Orthorhombic Pt4NiAlCo4 from first principles

Pt4NiAlCo4 was built from Pt4NiAl5 (Cmmm; itself made from PtAl by substitution) by replacing 80% of the Al by Co in an ordered pattern.

How was it computed?
Structure relaxed by r2SCAN in a DFT program. Relaxed separately: PBEsol.

Computing times, on virtual CPUs of a shared AMD EPYC server
Method | k-points | One run
r2SCAN | 10×7×7 | 2.9 min on 4 CPUs
PBEsol | 10×7×7 | 2 min on 1 CPU
r2SCAN+rVV10 | 10×7×7 | 90 s on 2 CPUs
PBEsol+DMFT (w2dynamics) | 10×10×10 | not given
One run is the wall time to compute the 10-atom cell from scratch, at fixed geometry with those k-points, plus any analysis of its bands, orbitals and charges, which differs between methods. DMFT's k-points and times are for primitive cells, which can have fewer atoms, and one run covers its bands and all the iterations of its loop.

The cell's proportions changed by 33% as it relaxed. r2SCAN tends to overstate a metal's moments. Bulk Pt4NiAlCo4 was computed with parallel spins. At its relaxed geometry under PBEsol, the lower of two antiparallel starts ends about 45 meV per magnetic atom higher, and no other order was tried.

Where are the atoms?
The crystal is orthorhombic (Cmmm). Its primitive cell in JSON:
{"lattice_angstrom": [[0.0, 0.0, -3.697], [-3.6898, 0.0, 0.0], [-1.8449, 9.5965, 0.0]], "species": ["Co", "Co", "Co", "Co", "Al", "Ni", "Pt", "Pt", "Pt", "Pt"], "fractional": [[0.0, 0.6978, 0.6044], [0.0, 0.1008, 0.7985], [0.0, 0.8992, 0.2015], [0.0, 0.3022, 0.3956], [0.0, 0.5, 0.0], [0.5, 0.0, 0.0], [0.5, 0.5945, 0.811], [0.5, 0.4055, 0.189], [0.5, 0.8011, 0.3977], [0.5, 0.1989, 0.6023]]}

What does the calculation predict?
Property | Method and value
Formation energy (eV/atom) | r2SCAN gives −0.296, PBEsol gives −0.240
Spin moment per atom (μB) | r2SCAN gives 0.95, PBEsol gives 0.85
Volume per atom (Å³) | r2SCAN gives 13.09, PBEsol gives 12.68
Bulk modulus (GPa) | r2SCAN gives 207, PBEsol gives 231

It has no band gap in r2SCAN, and the states at the Fermi level are mainly Co d. Dynamical mean-field theory (PBEsol+DMFT in w2dynamics; U = 7.3 eV and J = 0.88 eV on Co d; U = 8.5 eV and J = 0.93 eV on Ni d) describes the paramagnet at 600 K. Such results depend on U and J. The paramagnet is a metal whose quasiparticles are damped, so its mass enhancement is rough. It has a mass enhancement of 3.3 and unscreened d moments of up to 1.4 μB.

What is known of its stability?
At 0 K, PBEsol finds no imaginary vibration at the zone centre.